Relaxed structures: RbLaS2

A uniaxial stress strained RbLaS2 along [0001]. Positive strain is tensile. The atoms and the rest of the lattice relaxed, so that the only stress is the imposed one.

RbLaS2 (R-3m), relaxed in PBE+D3(BJ) (CP2K):
{"group": "R-3m", "cell": {"a": 4.281, "c": 22.78}, "sites": [["La", "3b", 0, 0, 0.5], ["Rb", "3a", 0, 0, 0], ["S", "6c", 0, 0, 0.2337]]}

RbLaS2 (R-3m), -1.6% uniaxial strain along [0001], relaxed in PBEsol (VASP):
{"group": "R-3m", "cell": {"a": 4.282, "c": 22.271}, "sites": [["La", "3b", 0, 0, 0.5], ["Rb", "3a", 0, 0, 0], ["S", "6c", 0, 0, 0.2332]]}

RbLaS2 (R-3m), -1.6% uniaxial strain along [0001], relaxed in PBE+D3(BJ) (CP2K):
{"group": "R-3m", "cell": {"a": 4.298, "c": 22.416}, "sites": [["La", "3b", 0, 0, 0.5], ["Rb", "3a", 0, 0, 0], ["S", "6c", 0, 0, 0.2339]]}

RbLaS2 (R-3m), -0.8% uniaxial strain along [0001], relaxed in PBEsol (VASP):
{"group": "R-3m", "cell": {"a": 4.274, "c": 22.452}, "sites": [["La", "3b", 0, 0, 0.5], ["Rb", "3a", 0, 0, 0], ["S", "6c", 0, 0, 0.2331]]}

RbLaS2 (R-3m), -0.8% uniaxial strain along [0001], relaxed in PBE+D3(BJ) (CP2K):
{"group": "R-3m", "cell": {"a": 4.289, "c": 22.598}, "sites": [["La", "3b", 0, 0, 0.5], ["Rb", "3a", 0, 0, 0], ["S", "6c", 0, 0, 0.2338]]}

RbLaS2 (R-3m), +0.8% uniaxial strain along [0001], relaxed in PBEsol (VASP):
{"group": "R-3m", "cell": {"a": 4.258, "c": 22.815}, "sites": [["La", "3b", 0, 0, 0.5], ["Rb", "3a", 0, 0, 0], ["S", "6c", 0, 0, 0.2329]]}

RbLaS2 (R-3m), +0.8% uniaxial strain along [0001], relaxed in PBE+D3(BJ) (CP2K):
{"group": "R-3m", "cell": {"a": 4.273, "c": 22.963}, "sites": [["La", "3b", 0, 0, 0.5], ["Rb", "3a", 0, 0, 0], ["S", "6c", 0, 0, 0.2335]]}

RbLaS2 (R-3m), +1.6% uniaxial strain along [0001], relaxed in PBEsol (VASP):
{"group": "R-3m", "cell": {"a": 4.251, "c": 22.996}, "sites": [["La", "3b", 0, 0, 0.5], ["Rb", "3a", 0, 0, 0], ["S", "6c", 0, 0, 0.2328]]}

RbLaS2 (R-3m), +1.6% uniaxial strain along [0001], relaxed in PBE+D3(BJ) (CP2K):
{"group": "R-3m", "cell": {"a": 4.266, "c": 23.145}, "sites": [["La", "3b", 0, 0, 0.5], ["Rb", "3a", 0, 0, 0], ["S", "6c", 0, 0, 0.2334]]}

RbLaS2 (R-3m), +1.6% uniaxial strain along [0001], other dimensions held, relaxed in PBEsol (VASP):
{"group": "R-3m", "cell": {"a": 4.266, "c": 22.996}, "sites": [["La", "3b", 0, 0, 0.5], ["Rb", "3a", 0, 0, 0], ["S", "6c", 0, 0, 0.2325]]}

RbLaS2 (R-3m), +1.6% uniaxial strain along [0001], other dimensions held, relaxed in PBE+D3(BJ) (CP2K):
{"group": "R-3m", "cell": {"a": 4.281, "c": 23.145}, "sites": [["La", "3b", 0, 0, 0.5], ["Rb", "3a", 0, 0, 0], ["S", "6c", 0, 0, 0.2332]]}
